Relaxed structures from a DFT study of Re on Zr's site in ZrO2 (P21/c)

They can include metastable forms and reference structures, such as a clean host or a free molecule. Learned potentials proposed many of the starting structures, and made any amorphous part.

A periodic cell (O48ReZr23, charge +3), relaxed in DD-RSH-CAM:
72
Lattice="6.0144 -5.2253 -5.2696 6.0144 5.2253 -5.2696 3.4302 0 10.5104" pbc="T T T"
O 8.628 0.93 -7.17
Zr 10.232 -0.315 -6.763
Zr 7.433 2.332 -6.428
O 9.029 -1.757 -5.963
O 10.94 1.304 -5.463
O 6.217 -1.239 -5.169
O 11.374 -1.268 -5.119
O 6.287 4.224 -4.865
O 8.158 1.69 -4.512
O 8.011 -3.7 -4.381
Zr 9.86 2.763 -4.233
Zr 9.924 -2.362 -4.118
Zr 6.943 0.217 -3.751
Zr 12.113 0.232 -3.773
O 8.61 -0.979 -3.405
O 5.505 -4.034 -2.954
O 5.38 1.315 -2.765
O 10.544 1.318 -2.817
O 5.756 -1.41 -2.528
O 10.987 -1.35 -2.516
O 5.815 3.897 -2.461
O 7.582 -4.396 -1.942
O 7.714 0.899 -1.891
O 12.869 0.956 -1.916
O 2.535 0.939 -1.832
Zr 9.41 -0.22 -1.557
Zr 14.513 -0.179 -1.577
Zr 4.23 -0.21 -1.536
Zr 6.509 -2.765 -1.09
Zr 6.531 2.369 -1.114
O 8.199 -1.71 -0.796
O 8.2 3.527 -0.793
O 3.032 -1.676 -0.738
O 10.105 1.277 -0.18
O 4.924 1.273 -0.117
O 5.39 -1.282 0.115
O 10.529 -1.271 0.103
O 7.292 -3.545 0.707
O 12.454 1.67 0.702
O 7.269 1.697 0.755
Zr 8.959 -2.375 1.083
Zr 8.962 2.823 1.1
Zr 6.06 0.232 1.511
Zr 11.239 0.214 1.469
Re 0.924 0.284 1.526
O 2.341 -0.802 1.827
O 12.883 -0.985 1.911
O 7.734 -0.924 1.855
O 7.772 4.318 1.852
O 9.701 1.319 2.45
O 9.651 -3.867 2.473
O 4.465 1.334 2.502
O 4.767 -1.342 2.715
O 10.086 -1.334 2.727
O 10.073 3.882 2.837
O 6.833 0.941 3.375
Zr 8.526 -0.178 3.698
Zr 3.381 -0.204 3.79
Zr 5.609 -2.828 4.13
Zr 10.747 -2.786 4.053
Zr 5.662 2.4 4.172
O 7.3 -1.657 4.474
O 7.42 3.542 4.536
O 9.301 -3.928 5.121
O 4.083 1.269 5.114
O 9.268 1.354 5.097
O 4.499 -1.271 5.409
O 6.41 1.698 6.039
Zr 8.061 -2.338 6.282
Zr 8.077 2.804 6.404
Zr 5.195 0.218 6.798
O 6.867 -0.92 7.123

A periodic cell (O48ReZr23, charge +2, net moment 1 μB), relaxed in DD-RSH-CAM:
72
Lattice="6.0144 -5.2253 -5.2696 6.0144 5.2253 -5.2696 3.4302 0 10.5104" pbc="T T T"
O 8.601 0.934 -7.15
Zr 10.239 -0.264 -6.785
Zr 7.336 -2.813 -6.411
Zr 7.394 2.377 -6.382
O 9.036 -1.743 -5.988
O 10.944 1.294 -5.447
O 6.223 -1.276 -5.14
O 11.373 -1.274 -5.132
O 6.341 4.071 -4.99
O 8.162 1.663 -4.514
O 8.025 -3.653 -4.428
Zr 9.818 2.803 -4.205
Zr 9.886 -2.379 -4.132
Zr 12.106 0.227 -3.762
Zr 6.936 0.217 -3.741
O 8.609 -0.972 -3.401
O 5.482 -3.961 -2.869
O 10.544 1.328 -2.805
O 5.389 1.359 -2.759
O 5.769 -1.365 -2.505
O 10.973 -1.35 -2.515
O 5.842 3.955 -2.508
O 7.629 -4.366 -1.992
O 7.716 0.908 -1.882
O 12.88 0.937 -1.899
O 2.542 0.931 -1.837
Zr 14.549 -0.215 -1.554
Zr 4.235 -0.207 -1.524
Zr 9.405 -0.227 -1.546
Zr 6.49 -2.796 -1.104
Zr 6.525 2.391 -1.117
O 3.055 -1.699 -0.763
O 8.193 -1.714 -0.791
O 8.198 3.544 -0.791
O 10.104 1.272 -0.165
O 4.932 1.277 -0.127
O 5.382 -1.282 0.128
O 10.522 -1.275 0.114
O 7.299 -3.564 0.699
O 7.274 1.698 0.745
O 12.44 1.683 0.725
Zr 8.961 -2.383 1.085
Zr 8.973 2.833 1.096
Zr 6.067 0.231 1.511
Zr 11.228 0.219 1.497
Re 0.924 0.273 1.536
O 2.387 -0.875 1.797
O 12.898 -0.951 1.887
O 7.74 -0.931 1.854
O 7.768 4.302 1.861
O 9.654 -3.869 2.499
O 4.485 1.334 2.495
O 9.682 1.333 2.469
O 4.808 -1.339 2.731
O 10.089 -1.335 2.749
O 10.087 3.885 2.79
O 6.835 0.92 3.382
Zr 8.534 -0.201 3.714
Zr 3.386 -0.211 3.754
Zr 5.625 -2.841 4.139
Zr 5.662 2.392 4.171
O 7.325 -1.692 4.478
O 7.401 3.527 4.51
O 4.082 1.264 5.114
O 9.255 1.307 5.11
O 9.3 -4.004 5.193
O 4.508 -1.266 5.395
O 6.419 1.712 6.036
Zr 8.073 -2.362 6.327
Zr 8.124 2.854 6.382
Zr 5.209 0.232 6.79
O 6.887 -0.907 7.114

A periodic cell (O48ReZr23, charge +1, net moment 2 μB), relaxed in DD-RSH-CAM:
72
Lattice="6.0144 -5.2253 -5.2696 6.0144 5.2253 -5.2696 3.4302 0 10.5104" pbc="T T T"
O 8.576 0.921 -7.131
Zr 10.24 -0.23 -6.791
Zr 7.357 -2.848 -6.356
Zr 7.373 2.39 -6.378
O 9.041 -1.729 -6.022
O 10.942 1.291 -5.43
O 11.367 -1.272 -5.153
O 6.218 -1.278 -5.126
O 6.285 4.019 -5.08
O 8.093 -3.6 -4.466
O 8.135 1.695 -4.503
Zr 9.817 -2.405 -4.154
Zr 9.802 2.836 -4.191
Zr 12.085 0.218 -3.758
Zr 6.93 0.226 -3.74
O 8.612 -0.929 -3.413
O 5.414 -3.92 -2.812
O 10.534 1.341 -2.797
O 5.38 1.378 -2.764
O 5.778 -1.341 -2.498
O 10.951 -1.348 -2.514
O 5.862 3.968 -2.543
O 7.656 -4.313 -1.997
O 2.547 0.922 -1.861
O 7.704 0.917 -1.875
O 12.868 0.924 -1.889
Zr 14.55 -0.224 -1.554
Zr 4.233 -0.208 -1.526
Zr 9.395 -0.225 -1.547
Zr 6.486 -2.806 -1.107
Zr 6.514 2.398 -1.111
O 3.051 -1.703 -0.78
O 8.189 -1.708 -0.789
O 8.19 3.554 -0.794
O 10.097 1.272 -0.162
O 4.943 1.276 -0.139
O 5.37 -1.274 0.133
O 10.515 -1.276 0.123
O 7.288 -3.565 0.708
O 7.277 1.699 0.744
O 12.423 1.691 0.744
Zr 8.957 -2.39 1.091
Zr 8.969 2.839 1.087
Zr 6.071 0.232 1.51
Zr 11.22 0.217 1.509
Re 0.886 0.228 1.564
O 2.479 -0.86 1.799
O 7.743 -0.932 1.851
O 12.914 -0.932 1.866
O 7.758 4.299 1.855
O 9.652 -3.881 2.51
O 4.5 1.334 2.491
O 9.671 1.336 2.471
O 4.849 -1.335 2.745
O 10.087 -1.345 2.758
O 10.085 3.883 2.76
O 6.835 0.912 3.384
Zr 3.379 -0.205 3.727
Zr 8.534 -0.22 3.716
Zr 5.631 -2.841 4.146
Zr 5.646 2.39 4.154
O 7.335 -1.712 4.474
O 7.365 3.523 4.487
O 4.071 1.268 5.113
O 9.242 1.29 5.105
O 9.283 -4.022 5.225
O 4.506 -1.267 5.385
O 6.407 1.71 6.022
Zr 8.083 -2.374 6.347
Zr 8.113 2.852 6.351
Zr 5.208 0.23 6.782
O 6.893 -0.904 7.105

A periodic cell (O48ReZr23, net moment 3 μB), relaxed in DD-RSH-CAM:
72
Lattice="6.0144 -5.2253 -5.2696 6.0144 5.2253 -5.2696 3.4302 0 10.5104" pbc="T T T"
O 8.562 0.912 -7.113
Zr 10.233 -0.24 -6.786
Zr 7.318 -2.871 -6.371
Zr 7.368 2.412 -6.371
O 9.028 -1.732 -6.009
O 10.951 1.268 -5.432
O 11.352 -1.292 -5.139
O 6.221 -1.227 -5.132
O 6.246 4.08 -5.084
O 8.032 -3.62 -4.454
O 8.128 1.71 -4.491
Zr 9.765 -2.434 -4.163
Zr 9.838 2.813 -4.183
Zr 12.078 0.2 -3.763
Zr 6.925 0.235 -3.741
O 8.605 -0.93 -3.41
O 5.404 -3.93 -2.82
O 10.514 1.323 -2.797
O 5.379 1.365 -2.768
O 5.797 -1.355 -2.503
O 10.938 -1.36 -2.513
O 5.864 3.908 -2.491
O 7.729 -4.318 -1.867
O 2.549 0.908 -1.864
O 7.699 0.903 -1.861
O 12.828 0.91 -1.903
Zr 4.233 -0.229 -1.54
Zr 9.397 -0.228 -1.544
Zr 14.557 -0.171 -1.544
Zr 6.492 -2.824 -1.118
Zr 6.508 2.378 -1.092
O 3.059 -1.714 -0.777
O 8.197 -1.713 -0.79
O 8.201 3.532 -0.781
O 10.095 1.269 -0.155
O 4.941 1.254 -0.137
O 5.385 -1.287 0.125
O 10.522 -1.271 0.124
O 7.268 -3.54 0.741
O 7.277 1.693 0.758
O 12.419 1.689 0.753
Zr 8.962 -2.395 1.084
Zr 8.965 2.844 1.101
Zr 6.072 0.22 1.513
Zr 11.219 0.221 1.516
Re 0.981 0.111 1.747
O 7.759 -0.922 1.847
O 7.755 4.306 1.847
O 2.639 -0.926 1.852
O 12.913 -0.932 1.877
O 9.686 -3.898 2.424
O 4.506 1.316 2.484
O 9.674 1.34 2.473
O 4.94 -1.355 2.759
O 10.076 -1.348 2.754
O 10.087 3.886 2.764
O 6.848 0.934 3.373
Zr 8.53 -0.217 3.723
Zr 3.441 -0.239 3.756
Zr 5.66 2.399 4.146
Zr 5.649 -2.848 4.153
O 7.29 -1.651 4.484
O 7.354 3.55 4.487
O 9.082 -3.789 4.932
O 4.108 1.269 5.097
O 9.238 1.32 5.104
O 4.508 -1.274 5.396
O 6.434 1.713 6.012
Zr 8.13 -2.415 6.316
Zr 8.126 2.876 6.337
Zr 5.244 0.227 6.768
O 6.912 -0.921 7.106

A periodic cell (O48ReZr23, charge -1, net moment 2 μB), relaxed in DD-RSH-CAM:
72
Lattice="6.0144 -5.2253 -5.2696 6.0144 5.2253 -5.2696 3.4302 0 10.5104" pbc="T T T"
O 8.521 0.893 -7.106
Zr 10.248 -0.22 -6.805
Zr 7.33 -2.877 -6.362
Zr 7.347 2.414 -6.372
O 9.029 -1.724 -6.037
O 10.942 1.258 -5.406
O 11.351 -1.286 -5.142
O 6.217 -1.236 -5.13
O 6.222 4.036 -5.137
O 8.07 -3.576 -4.489
O 8.102 1.718 -4.489
Zr 9.738 -2.438 -4.187
Zr 9.82 2.834 -4.172
Zr 12.056 0.205 -3.759
Zr 6.913 0.232 -3.749
O 8.607 -0.908 -3.42
O 5.364 1.346 -2.784
O 10.502 1.331 -2.782
O 5.284 -3.903 -2.747
O 5.8 -1.352 -2.509
O 10.93 -1.35 -2.506
O 5.808 3.859 -2.481
O 2.544 0.895 -1.88
O 7.683 0.897 -1.86
O 12.82 0.908 -1.897
O 7.69 -4.327 -1.836
Zr 4.231 -0.236 -1.55
Zr 9.384 -0.228 -1.543
Zr 14.553 -0.181 -1.548
Zr 6.47 -2.84 -1.125
Zr 6.484 2.38 -1.109
O 3.056 -1.728 -0.794
O 8.191 -1.722 -0.8
O 8.188 3.521 -0.787
O 4.938 1.252 -0.153
O 10.079 1.268 -0.155
O 5.381 -1.284 0.115
O 10.508 -1.274 0.124
O 7.252 -3.532 0.757
O 7.261 1.697 0.762
O 12.4 1.692 0.757
Zr 8.949 -2.399 1.081
Zr 8.95 2.844 1.09
Zr 6.057 0.219 1.506
Zr 11.2 0.22 1.52
Re 0.949 0.113 1.739
O 2.682 -0.931 1.847
O 7.752 -0.917 1.838
O 7.743 4.309 1.84
O 12.893 -0.921 1.855
O 9.678 -3.906 2.417
O 4.503 1.324 2.478
O 9.647 1.341 2.471
O 10.08 3.882 2.742
O 4.963 -1.351 2.764
O 10.062 -1.354 2.753
O 6.837 0.929 3.374
Zr 3.409 -0.241 3.72
Zr 8.521 -0.228 3.722
Zr 5.642 2.396 4.139
Zr 5.638 -2.849 4.156
O 7.286 -1.661 4.483
O 7.327 3.551 4.476
O 9.076 -3.798 4.933
O 4.092 1.268 5.089
O 9.218 1.306 5.097
O 4.493 -1.273 5.381
O 6.421 1.713 6.006
Zr 8.136 -2.437 6.333
Zr 8.123 2.891 6.335
Zr 5.236 0.223 6.754
O 6.907 -0.927 7.095

A periodic cell (O48ReZr23, charge -1), relaxed in DD-RSH-CAM:
72
Lattice="6.0144 -5.2253 -5.2696 6.0144 5.2253 -5.2696 3.4302 0 10.5104" pbc="T T T"
O 8.528 0.883 -7.11
Zr 10.261 -0.212 -6.809
Zr 7.338 2.399 -6.376
Zr 7.369 -2.882 -6.333
O 9.044 -1.72 -6.056
O 10.947 1.268 -5.391
O 11.376 -1.272 -5.153
O 6.245 3.916 -5.193
O 6.221 -1.285 -5.124
O 8.128 -3.51 -4.505
O 8.109 1.706 -4.494
Zr 9.773 -2.411 -4.184
Zr 9.79 2.858 -4.171
Zr 6.916 0.223 -3.75
Zr 12.059 0.216 -3.749
O 8.62 -0.893 -3.418
O 5.369 1.346 -2.782
O 10.517 1.35 -2.775
O 5.265 -3.889 -2.713
O 5.803 -1.348 -2.506
O 10.943 -1.336 -2.496
O 5.795 3.873 -2.519
O 7.669 -4.288 -1.934
O 2.554 0.893 -1.876
O 7.69 0.915 -1.869
O 12.855 0.924 -1.886
Zr 4.238 -0.235 -1.542
Zr 9.382 -0.226 -1.541
Zr 14.559 -0.224 -1.548
Zr 6.477 -2.848 -1.121
Zr 6.481 2.395 -1.122
O 3.056 -1.734 -0.802
O 8.183 -1.703 -0.784
O 8.177 3.541 -0.794
O 4.942 1.264 -0.156
O 10.078 1.27 -0.158
O 5.363 -1.268 0.129
O 10.504 -1.275 0.133
O 7.277 -3.557 0.737
O 7.266 1.697 0.752
O 12.397 1.695 0.757
Zr 8.955 -2.398 1.094
Zr 8.959 2.845 1.079
Zr 6.061 0.229 1.507
Zr 11.206 0.217 1.525
Re 0.84 0.214 1.578
O 2.572 -0.894 1.82
O 7.739 -0.931 1.845
O 12.889 -0.922 1.847
O 7.744 4.297 1.854
O 9.661 -3.903 2.485
O 4.508 1.34 2.478
O 9.643 1.341 2.471
O 10.086 3.878 2.723
O 10.065 -1.356 2.76
O 4.904 -1.334 2.754
O 6.835 0.916 3.383
Zr 3.353 -0.209 3.685
Zr 8.527 -0.242 3.725
Zr 5.626 -2.838 4.152
Zr 5.636 2.389 4.15
O 7.323 -1.711 4.474
O 7.311 3.556 4.487
O 4.069 1.273 5.103
O 9.221 1.257 5.1
O 9.193 -3.973 5.155
O 4.5 -1.271 5.377
O 6.41 1.704 6.01
Zr 8.132 2.89 6.341
Zr 8.124 -2.436 6.36
Zr 5.222 0.222 6.761
O 6.907 -0.922 7.091
